Relaxed structures: CV2

Films of CV2 with (110) faces were cut to different thicknesses. Each has the bulk's composition, and bare surfaces. The in-plane lattice was held at the bulk's, and all atoms relaxed.

The (110) surface of CV2 (Pbcn), 3.5 Å film, relaxed in r2SCAN:
12
Lattice="5.0034 0 0 0 7.2978 0 0 0 15.6299" pbc="T T F"
V 0.398 1.344 6.783
V 2.104 4.992 6.783
C 3.572 2.054 7.029
C 3.933 5.702 7.029
V 3.018 0.172 7.541
V 4.487 3.821 7.541
V 1.985 2.65 8.089
V 0.516 6.299 8.089
C 1.431 0.769 8.601
C 1.07 4.418 8.601
V 4.605 1.479 8.847
V 2.9 5.128 8.847

The (110) surface of CV2 (Pbcn), 3.5 Å film, relaxed in PBEsol:
12
Lattice="4.9806 0 0 0 7.2457 0 0 0 15.6299" pbc="T T F"
V 0.401 1.312 6.795
V 2.09 4.935 6.795
C 3.563 2.039 7.023
C 3.908 5.662 7.023
V 2.99 0.169 7.526
V 4.481 3.792 7.526
V 1.991 2.633 8.104
V 0.5 6.256 8.104
C 1.418 0.763 8.607
C 1.072 4.386 8.607
V 4.58 1.49 8.835
V 2.891 5.113 8.835

The (110) surface of CV2 (Pbcn), 7.1 Å film, relaxed in r2SCAN:
24
Lattice="5.0034 0 0 0 7.2978 0 0 0 19.1585" pbc="T T F"
V 0.352 1.155 6.656
V 2.15 4.804 6.656
C 3.679 1.902 7.118
C 3.826 5.551 7.118
V 2.98 0.061 7.526
V 4.525 3.71 7.526
V 2.104 2.574 8.211
V 0.398 6.223 8.211
C 1.261 0.744 8.293
C 1.241 4.393 8.293
V 4.579 1.492 9.104
V 2.926 5.141 9.104
V 2.077 0.503 10.054
V 0.425 4.152 10.054
C 3.762 1.252 10.865
V 2.899 3.071 10.947
C 3.743 4.901 10.865
V 4.606 6.719 10.947
V 0.478 1.935 11.632
V 2.024 5.583 11.632
C 1.178 0.093 12.04
C 1.324 3.742 12.04
V 2.853 0.84 12.503
V 4.652 4.489 12.503

The (110) surface of CV2 (Pbcn), 7.1 Å film, relaxed in PBEsol:
24
Lattice="4.9806 0 0 0 7.2457 0 0 0 19.1585" pbc="T T F"
V 0.36 1.145 6.661
V 2.13 4.768 6.661
C 3.66 1.89 7.131
C 3.811 5.512 7.131
V 2.949 0.056 7.519
V 4.522 3.679 7.519
V 2.096 2.548 8.224
V 0.395 6.171 8.224
C 1.247 0.735 8.305
C 1.243 4.358 8.305
V 4.553 1.495 9.102
V 2.918 5.118 9.102
V 2.062 0.486 10.056
V 0.428 4.109 10.056
C 3.737 1.246 10.853
V 2.885 3.056 10.935
C 3.733 4.869 10.853
V 4.586 6.679 10.935
V 0.459 1.925 11.64
V 2.031 5.548 11.64
C 1.17 0.092 12.028
C 1.32 3.715 12.028
V 2.85 0.836 12.498
V 4.621 4.459 12.498

The (110) surface of CV2 (Pbcn), 10.6 Å film, relaxed in r2SCAN:
36
Lattice="5.0034 0 0 0 7.2978 0 0 0 22.6872" pbc="T T F"
V 0.351 1.184 6.647
V 2.151 4.833 6.647
C 3.682 1.917 7.124
C 3.823 5.566 7.124
V 2.973 0.077 7.516
V 4.532 3.726 7.516
V 2.114 2.589 8.21
V 0.388 6.238 8.21
C 1.259 0.766 8.288
C 1.243 4.415 8.288
V 4.586 1.534 9.102
V 2.919 5.183 9.102
V 2.121 0.408 10.032
V 0.381 4.057 10.032
V 2.887 2.989 10.834
V 4.618 6.638 10.834
C 3.766 1.165 10.896
C 3.739 4.814 10.896
C 1.237 0.004 11.791
C 1.265 3.653 11.791
V 0.385 1.829 11.853
V 2.116 5.478 11.853
V 2.883 0.761 12.655
V 4.623 4.41 12.655
V 2.084 3.284 13.585
V 0.418 6.932 13.585
C 3.745 0.403 14.399
C 3.761 4.052 14.399
V 4.616 2.229 14.477
V 2.89 5.878 14.477
V 2.03 1.092 15.171
V 0.472 4.741 15.171
C 1.18 2.901 15.563
C 1.321 6.55 15.563
V 2.853 3.634 16.04
V 4.652 7.282 16.04

The (110) surface of CV2 (Pbcn), 10.6 Å film, relaxed in PBEsol:
36
Lattice="4.9806 0 0 0 7.2457 0 0 0 22.6872" pbc="T T F"
V 0.365 1.155 6.66
V 2.125 4.778 6.66
C 3.67 1.889 7.142
C 3.801 5.512 7.142
V 2.947 0.061 7.516
V 4.524 3.684 7.516
V 2.106 2.555 8.22
V 0.384 6.178 8.22
C 1.249 0.745 8.308
C 1.241 4.368 8.308
V 4.563 1.517 9.111
V 2.908 5.14 9.111
V 2.106 0.4 10.042
V 0.385 4.023 10.042
V 2.876 2.968 10.848
V 4.595 6.591 10.848
C 3.746 1.158 10.892
C 3.725 4.781 10.892
C 1.235 0.003 11.795
V 0.386 1.815 11.839
C 1.256 3.626 11.795
V 2.105 5.438 11.839
V 2.875 0.761 12.645
V 4.596 4.383 12.645
V 2.072 3.267 13.576
V 0.418 6.889 13.576
C 3.731 0.415 14.379
C 3.74 4.038 14.379
V 4.596 2.229 14.467
V 2.875 5.852 14.467
V 2.034 1.099 15.171
V 0.457 4.722 15.171
C 1.179 2.894 15.545
C 1.311 6.517 15.545
V 4.616 0.005 16.028
V 2.855 3.628 16.028
